Relaxed structures: Sr3LaTaAl3O12

In Sr3LaTaAl3O12, every Sr atom was replaced by Ca or Ba. Each began in the structure of Sr3LaTaAl3O12, and the atoms and the lattice relaxed within its symmetry.

Ca3LaTaAl3O12 (Amm2), held on the lattice of Sr3LaTaAl3O12, relaxed in PBEsol (VASP):
{"group": "Amm2", "cell": {"a": 3.879, "b": 10.831, "c": 10.867}, "sites": [["Al", "2b", 0.5, 0, 0.5021], ["Al", "4e", 0.5, 0.249, 0.7492], ["Ca", "2a", 0, 0, 0.7253], ["Ca", "4d", 0, 0.2307, 0.5021], ["La", "2a", 0, 0, 0.261], ["O", "2a", 0, 0, 0.0069], ["O", "2a", 0, 0, 0.4992], ["O", "4d", 0, 0.2456, 0.2498], ["O", "4e", 0.5, 0.1223, 0.3743], ["O", "4e", 0.5, 0.1245, 0.1301], ["O", "4e", 0.5, 0.125, 0.6242], ["O", "4e", 0.5, 0.1289, 0.8728], ["Ta", "2b", 0.5, 0, 0.995]]}
